Relaxed structures: As2S3

Biaxial strain was applied to As2S3 in the (010) plane. Positive strain is tensile. The atoms and the rest of the lattice relaxed, so that the only stress is the imposed one.

As2S3 (P21/c), relaxed in rev-vdW-DF2 (VASP):
{"group": "P2_1/c", "cell": {"a": 4.104, "b": 9.498, "c": 12.305, "beta": 109.04}, "sites": [["As", "4e", 0.1115, 0.6905, 0.2373], ["As", "4e", 0.3849, 0.6769, 0.5126], ["S", "4e", 0.072, 0.2037, 0.6208], ["S", "4e", 0.1615, 0.5961, 0.6537], ["S", "4e", 0.3939, 0.1167, 0.3994]]}

As2S3 (P21/c), -2% biaxial strain in the (010) plane, relaxed in r2SCAN+D3(BJ) (VASP):
{"group": "P2_1/c", "cell": {"a": 4.194, "b": 9.708, "c": 11.929, "beta": 110.09}, "sites": [["As", "4e", 0.1161, 0.6924, 0.2351], ["As", "4e", 0.3895, 0.6764, 0.5129], ["S", "4e", 0.0545, 0.2087, 0.6215], ["S", "4e", 0.1828, 0.6018, 0.6556], ["S", "4e", 0.3763, 0.1241, 0.4033]]}

As2S3 (P21/c), -2% biaxial strain in the (010) plane, relaxed in rev-vdW-DF2 (VASP):
{"group": "P2_1/c", "cell": {"a": 4.022, "b": 9.584, "c": 12.059, "beta": 109.04}, "sites": [["As", "4e", 0.1247, 0.6913, 0.2384], ["As", "4e", 0.3938, 0.6747, 0.5122], ["S", "4e", 0.0737, 0.204, 0.6198], ["S", "4e", 0.1698, 0.5947, 0.6566], ["S", "4e", 0.3892, 0.1188, 0.4012]]}

As2S3 (P21/c), -1% biaxial strain in the (010) plane, relaxed in r2SCAN+D3(BJ) (VASP):
{"group": "P2_1/c", "cell": {"a": 4.237, "b": 9.653, "c": 12.05, "beta": 110.09}, "sites": [["As", "4e", 0.1035, 0.6927, 0.2349], ["As", "4e", 0.3789, 0.6778, 0.5129], ["S", "4e", 0.0592, 0.2068, 0.6217], ["S", "4e", 0.1705, 0.6021, 0.6534], ["S", "4e", 0.3854, 0.123, 0.4015]]}

As2S3 (P21/c), -1% biaxial strain in the (010) plane, relaxed in rev-vdW-DF2 (VASP):
{"group": "P2_1/c", "cell": {"a": 4.063, "b": 9.539, "c": 12.182, "beta": 109.04}, "sites": [["As", "4e", 0.1174, 0.691, 0.238], ["As", "4e", 0.3886, 0.6758, 0.5125], ["S", "4e", 0.0736, 0.2038, 0.6202], ["S", "4e", 0.165, 0.5953, 0.6552], ["S", "4e", 0.3921, 0.1178, 0.4002]]}

As2S3 (P21/c), +1% biaxial strain in the (010) plane, relaxed in r2SCAN+D3(BJ) (VASP):
{"group": "P2_1/c", "cell": {"a": 4.323, "b": 9.565, "c": 12.294, "beta": 110.09}, "sites": [["As", "4e", 0.0921, 0.6921, 0.2337], ["As", "4e", 0.3714, 0.6801, 0.5131], ["S", "4e", 0.0553, 0.2049, 0.6228], ["S", "4e", 0.1602, 0.6036, 0.6497], ["S", "4e", 0.3907, 0.1211, 0.3992]]}

As2S3 (P21/c), +1% biaxial strain in the (010) plane, relaxed in rev-vdW-DF2 (VASP):
{"group": "P2_1/c", "cell": {"a": 4.145, "b": 9.455, "c": 12.428, "beta": 109.04}, "sites": [["As", "4e", 0.1047, 0.6899, 0.2366], ["As", "4e", 0.3803, 0.6778, 0.5129], ["S", "4e", 0.0715, 0.2036, 0.6213], ["S", "4e", 0.1566, 0.5969, 0.6524], ["S", "4e", 0.3972, 0.1157, 0.3986]]}

As2S3 (P21/c), +2% biaxial strain in the (010) plane, relaxed in r2SCAN+D3(BJ) (VASP):
{"group": "P2_1/c", "cell": {"a": 4.366, "b": 9.517, "c": 12.416, "beta": 110.09}, "sites": [["As", "4e", 0.0833, 0.6916, 0.2331], ["As", "4e", 0.3647, 0.6811, 0.5134], ["S", "4e", 0.0561, 0.2039, 0.6232], ["S", "4e", 0.1516, 0.6043, 0.648], ["S", "4e", 0.3969, 0.1202, 0.3979]]}

As2S3 (P21/c), +2% biaxial strain in the (010) plane, relaxed in rev-vdW-DF2 (VASP):
{"group": "P2_1/c", "cell": {"a": 4.186, "b": 9.415, "c": 12.551, "beta": 109.04}, "sites": [["As", "4e", 0.0967, 0.6894, 0.2358], ["As", "4e", 0.3745, 0.6788, 0.5131], ["S", "4e", 0.0715, 0.2034, 0.6218], ["S", "4e", 0.1499, 0.5976, 0.6508], ["S", "4e", 0.4019, 0.1148, 0.3977]]}

As2S3 (P21/c), +2% biaxial strain in the (010) plane, other dimensions held, relaxed in r2SCAN+D3(BJ) (VASP):
{"group": "P2_1/c", "cell": {"a": 4.366, "b": 9.61, "c": 12.416, "beta": 110.09}, "sites": [["As", "4e", 0.0837, 0.6919, 0.2332], ["As", "4e", 0.3653, 0.6814, 0.5137], ["S", "4e", 0.0556, 0.2049, 0.623], ["S", "4e", 0.1526, 0.6057, 0.6485], ["S", "4e", 0.3963, 0.1215, 0.3982]]}

As2S3 (P21/c), +2% biaxial strain in the (010) plane, other dimensions held, relaxed in rev-vdW-DF2 (VASP):
{"group": "P2_1/c", "cell": {"a": 4.186, "b": 9.498, "c": 12.551, "beta": 109.04}, "sites": [["As", "4e", 0.0976, 0.6899, 0.2358], ["As", "4e", 0.3755, 0.6791, 0.5133], ["S", "4e", 0.0704, 0.2042, 0.6218], ["S", "4e", 0.1514, 0.5988, 0.6511], ["S", "4e", 0.4007, 0.116, 0.398]]}
